Relaxed structures: Sc2GaAlN4

One point defect at a time was put into Sc2GaAlN4: N vacancy (next to 2 Al, 1 Ga and 3 Sc); Al-on-Sc antisite; Ga vacancy. The perfect cell has 32 atoms. Its lattice was held, and the atoms relaxed.

Sc2GaAlN4 (C2/m), relaxed in r2SCAN:
{"group": "C2/m", "cell": {"a": 10.022, "b": 3.075, "c": 5.326, "beta": 100.29}, "sites": [["Al", "2c", 0, 0, 0.5], ["Ga", "2b", 0, 0.5, 0], ["N", "4i", 0.1163, 0.5, 0.3785], ["N", "4i", 0.1184, 0, 0.8658], ["Sc", "4i", 0.2481, 0, 0.2496]]}

Sc2GaAlN4 (C2/m), relaxed in r2SCAN+SOC:
{"group": "C2/m", "cell": {"a": 10.022, "b": 3.075, "c": 5.326, "beta": 100.29}, "sites": [["Al", "2c", 0, 0, 0.5], ["Ga", "2b", 0, 0.5, 0], ["N", "4i", 0.1163, 0.5, 0.3785], ["N", "4i", 0.1184, 0, 0.8658], ["Sc", "4i", 0.2481, 0, 0.2496]]}

A neutral N vacancy (next to 2 Al, 1 Ga and 3 Sc) in Sc2GaAlN4 (C2/m), 32-atom cell, relaxed in r2SCAN:
31
Lattice="-4.0799 -1.5374 -5.2249 -5.0108 4.6122 0.0193 5.9418 1.5374 -5.2635" pbc="T T T"
Sc -0.907 1.559 -9.157
N -2.341 3.084 -8.495
Al -3.613 1.555 -7.852
Al 1.464 2.973 -7.9
Al -3.595 4.591 -7.85
N 0.129 1.555 -7.214
N -4.878 3.073 -7.2
Sc -1.292 0.004 -6.546
Sc 3.671 1.571 -6.518
Sc -1.369 3.032 -6.506
N 2.22 3.079 -5.976
N -2.779 1.533 -5.924
N -7.793 3.076 -5.931
N -2.77 4.614 -5.928
Ga 0.934 1.547 -5.251
Ga 0.898 4.605 -5.314
Ga -4.086 -0.002 -5.239
Ga -4.09 3.076 -5.195
N 4.628 1.554 -4.55
N -0.379 -0.016 -4.505
N -5.387 1.549 -4.485
N -0.385 3.059 -4.526
Sc -6.874 3.067 -3.965
Sc -1.821 1.52 -3.914
Sc -1.809 4.615 -3.928
N 1.745 1.551 -3.263
N -3.257 -0.019 -3.238
N -3.325 3.075 -3.213
Al 0.541 0.102 -2.657
N -0.799 1.521 -1.969
Sc -2.245 3.081 -1.311

A neutral N vacancy (next to 2 Al, 1 Ga and 3 Sc) in Sc2GaAlN4 (C2/m), 32-atom cell, relaxed in PBEsol:
31
Lattice="-4.0569 -1.5341 -5.2117 -4.9858 4.6024 0.0218 5.9147 1.5341 -5.2553" pbc="T T T"
Sc -0.901 1.557 -9.138
N -2.318 3.079 -8.476
Al 1.456 2.977 -7.879
Al -3.59 1.549 -7.836
Al -3.574 4.583 -7.833
N 0.126 1.552 -7.2
N -4.853 3.066 -7.184
Sc -1.279 0.003 -6.532
Sc 3.652 1.573 -6.504
Sc -1.362 3.022 -6.489
N 2.223 3.073 -5.963
N -2.754 1.529 -5.91
N -7.741 3.069 -5.913
N -2.745 4.604 -5.915
Ga 0.892 4.594 -5.316
Ga -4.064 -0.001 -5.222
Ga 0.929 1.541 -5.236
Ga -4.066 3.071 -5.183
N -0.382 -0.017 -4.496
N -5.363 1.547 -4.473
N 4.601 1.551 -4.545
N -0.388 3.053 -4.519
Sc -6.844 3.059 -3.96
Sc -1.814 1.516 -3.905
Sc -1.801 4.605 -3.919
N 1.743 1.548 -3.255
N -3.232 -0.02 -3.226
N -3.299 3.069 -3.201
Al 0.535 0.092 -2.646
N -0.8 1.517 -1.965
Sc -2.223 3.076 -1.306

A neutral N vacancy (next to 2 Al, 1 Ga and 3 Sc) in Sc2GaAlN4 (C2/m), 32-atom cell, relaxed in r2SCAN+SOC:
31
Lattice="-4.0801 -1.5374 -5.2249 -5.0109 4.6121 0.0193 5.9418 1.5374 -5.2634" pbc="T T T"
Sc -0.907 1.559 -9.157
N -2.341 3.084 -8.495
Al -3.613 1.555 -7.851
Al 1.463 2.973 -7.9
Al -3.595 4.59 -7.85
N 0.129 1.555 -7.214
N -4.878 3.072 -7.2
Sc -1.292 0.004 -6.546
Sc 3.671 1.571 -6.518
Sc -1.369 3.032 -6.506
N 2.22 3.079 -5.976
N -2.779 1.533 -5.924
N -7.793 3.076 -5.931
N -2.77 4.614 -5.928
Ga 0.934 1.547 -5.251
Ga 0.897 4.605 -5.314
Ga -4.086 -0.002 -5.239
Ga -4.09 3.076 -5.195
N 4.629 1.554 -4.55
N -0.379 -0.016 -4.505
N -5.387 1.549 -4.485
N -0.385 3.059 -4.526
Sc -6.874 3.067 -3.965
Sc -1.821 1.52 -3.914
Sc -1.809 4.615 -3.929
N 1.745 1.551 -3.263
N -3.257 -0.019 -3.238
N -3.325 3.075 -3.213
Al 0.541 0.102 -2.657
N -0.799 1.521 -1.969
Sc -2.245 3.081 -1.311

A neutral Al-on-Sc antisite in Sc2GaAlN4 (C2/m), 32-atom cell, relaxed in r2SCAN:
32
Lattice="-4.0799 -1.5374 -5.2249 -5.0108 4.6122 0.0193 5.9418 1.5374 -5.2635" pbc="T T T"
Sc -0.882 1.565 -9.164
N -2.283 3.152 -8.521
Al -3.591 4.617 -7.867
N 0.091 4.624 -7.305
N 0.12 1.541 -7.223
N -4.885 3.066 -7.211
Sc 3.687 1.529 -6.591
Sc -1.325 3.091 -6.563
Sc -1.32 -0.018 -6.521
N 2.235 3.084 -5.961
N -2.77 1.534 -5.938
N -2.776 4.618 -5.931
N -7.757 3.063 -5.813
Ga 0.952 1.57 -5.265
Ga -4.047 -0.05 -5.221
Ga -4.098 3.071 -5.216
Ga 0.955 4.633 -5.201
N 4.618 1.544 -4.566
N -0.439 -0.079 -4.507
N -5.437 1.611 -4.474
N -0.37 3.072 -4.537
Sc -1.834 1.51 -3.932
Al -6.816 3.074 -3.891
Sc -1.829 4.612 -3.923
N -3.228 -0.068 -3.291
N 1.731 1.533 -3.265
N -3.262 3.072 -3.233
Al -4.574 1.592 -2.612
Al 0.448 3.042 -2.608
Al -4.574 4.588 -2.646
N -0.81 1.529 -1.974
Sc -2.255 3.085 -1.269

A neutral Al-on-Sc antisite in Sc2GaAlN4 (C2/m), 32-atom cell, relaxed in PBEsol:
32
Lattice="-4.0569 -1.5341 -5.2117 -4.9858 4.6024 0.0218 5.9147 1.5341 -5.2553" pbc="T T T"
Sc -0.878 1.559 -9.147
N -2.27 3.14 -8.5
Al -3.575 4.606 -7.848
N 0.093 4.612 -7.286
N 0.116 1.535 -7.211
N -4.864 3.062 -7.195
Sc 3.672 1.526 -6.575
Sc -1.309 -0.016 -6.507
Sc -1.312 3.083 -6.547
N -2.744 1.533 -5.923
N 2.235 3.075 -5.949
N -2.752 4.607 -5.918
N -7.715 3.058 -5.804
Ga -4.03 -0.04 -5.209
Ga 0.947 1.559 -5.25
Ga -4.071 3.065 -5.201
Ga 0.948 4.62 -5.2
N 4.587 1.541 -4.56
N -0.434 -0.075 -4.498
N -5.408 1.604 -4.465
N -0.374 3.065 -4.529
Sc -1.821 1.509 -3.922
Al -6.786 3.068 -3.88
Sc -1.82 4.602 -3.915
N -3.211 -0.063 -3.279
N 1.731 1.531 -3.255
N -3.233 3.065 -3.221
Al -4.542 1.577 -2.604
Al 0.453 3.046 -2.607
Al -4.544 4.581 -2.625
N -0.812 1.528 -1.971
Sc -2.238 3.077 -1.267

A neutral Al-on-Sc antisite in Sc2GaAlN4 (C2/m), 32-atom cell, relaxed in r2SCAN+SOC:
32
Lattice="-4.0801 -1.5374 -5.2249 -5.0109 4.6121 0.0193 5.9418 1.5374 -5.2634" pbc="T T T"
Sc -0.882 1.565 -9.164
N -2.283 3.152 -8.521
Al -3.591 4.616 -7.867
N 0.091 4.624 -7.305
N 0.12 1.541 -7.223
N -4.886 3.066 -7.211
Sc 3.687 1.529 -6.591
Sc -1.326 3.091 -6.563
Sc -1.321 -0.018 -6.521
N 2.235 3.084 -5.961
N -2.77 1.534 -5.938
N -2.776 4.618 -5.931
N -7.757 3.063 -5.813
Ga 0.952 1.57 -5.265
Ga -4.047 -0.05 -5.221
Ga -4.098 3.071 -5.216
Ga 0.955 4.633 -5.201
N 4.618 1.544 -4.566
N -0.439 -0.079 -4.507
N -5.437 1.611 -4.475
N -0.37 3.071 -4.537
Sc -1.834 1.51 -3.932
Al -6.817 3.074 -3.891
Sc -1.829 4.612 -3.923
N -3.228 -0.068 -3.291
N 1.731 1.533 -3.265
N -3.262 3.072 -3.233
Al -4.574 1.592 -2.612
Al 0.448 3.042 -2.608
Al -4.574 4.587 -2.646
N -0.811 1.529 -1.974
Sc -2.255 3.085 -1.269

A neutral Ga vacancy in Sc2GaAlN4 (C2/m), 32-atom cell, relaxed in r2SCAN:
{"group": "P-1", "cell": {"a": 6.805, "b": 6.81, "c": 8.085, "alpha": 114.44, "beta": 90.93, "gamma": 106.61}, "sites": [["Al", "2i", 0.1272, 0.7518, 0.6229], ["Al", "2i", 0.3723, 0.2445, 0.8725], ["Ga", "1a", 0, 0, 0], ["Ga", "2i", 0.2589, 0.5093, 0.2562], ["N", "2i", 0.0227, 0.4395, 0.6455], ["N", "2i", 0.1019, 0.3075, 0.9693], ["N", "2i", 0.1501, 0.189, 0.2812], ["N", "2i", 0.2071, 0.0586, 0.6116], ["N", "2i", 0.2749, 0.9418, 0.898], ["N", "2i", 0.3505, 0.7971, 0.2018], ["N", "2i", 0.3876, 0.6726, 0.5333], ["N", "2i", 0.4736, 0.5566, 0.8509], ["Sc", "2i", 0.0831, 0.8741, 0.319], ["Sc", "2i", 0.182, 0.6218, 0.9301], ["Sc", "2i", 0.3213, 0.3592, 0.5645], ["Sc", "2i", 0.4422, 0.1236, 0.1928]]}

A neutral Ga vacancy in Sc2GaAlN4 (C2/m), 32-atom cell, relaxed in PBEsol:
{"group": "P-1", "cell": {"a": 6.78, "b": 6.785, "c": 8.059, "alpha": 114.34, "beta": 91.09, "gamma": 106.48}, "sites": [["Al", "2i", 0.1269, 0.7517, 0.6233], ["Al", "2i", 0.3724, 0.245, 0.8729], ["Ga", "1a", 0, 0, 0], ["Ga", "2i", 0.2588, 0.5095, 0.2564], ["N", "2i", 0.024, 0.4396, 0.6457], ["N", "2i", 0.1015, 0.308, 0.9688], ["N", "2i", 0.1504, 0.1891, 0.2818], ["N", "2i", 0.2071, 0.0589, 0.6109], ["N", "2i", 0.2755, 0.9417, 0.8985], ["N", "2i", 0.3501, 0.7983, 0.2023], ["N", "2i", 0.3886, 0.6731, 0.5337], ["N", "2i", 0.4731, 0.5574, 0.8511], ["Sc", "2i", 0.083, 0.8739, 0.3192], ["Sc", "2i", 0.1817, 0.6222, 0.9303], ["Sc", "2i", 0.3216, 0.3593, 0.5648], ["Sc", "2i", 0.4419, 0.1236, 0.1928]]}

A neutral Ga vacancy in Sc2GaAlN4 (C2/m), 32-atom cell, relaxed in r2SCAN+SOC:
{"group": "P-1", "cell": {"a": 6.805, "b": 6.81, "c": 8.085, "alpha": 114.44, "beta": 90.93, "gamma": 106.62}, "sites": [["Al", "2i", 0.1272, 0.7518, 0.6229], ["Al", "2i", 0.3723, 0.2445, 0.8725], ["Ga", "1a", 0, 0, 0], ["Ga", "2i", 0.2589, 0.5093, 0.2562], ["N", "2i", 0.0227, 0.4395, 0.6455], ["N", "2i", 0.1019, 0.3075, 0.9693], ["N", "2i", 0.1501, 0.189, 0.2812], ["N", "2i", 0.2071, 0.0586, 0.6116], ["N", "2i", 0.2749, 0.9418, 0.898], ["N", "2i", 0.3505, 0.7971, 0.2018], ["N", "2i", 0.3876, 0.6726, 0.5332], ["N", "2i", 0.4736, 0.5566, 0.8508], ["Sc", "2i", 0.0831, 0.874, 0.319], ["Sc", "2i", 0.182, 0.6218, 0.9301], ["Sc", "2i", 0.3213, 0.3592, 0.5645], ["Sc", "2i", 0.4422, 0.1236, 0.1928]]}
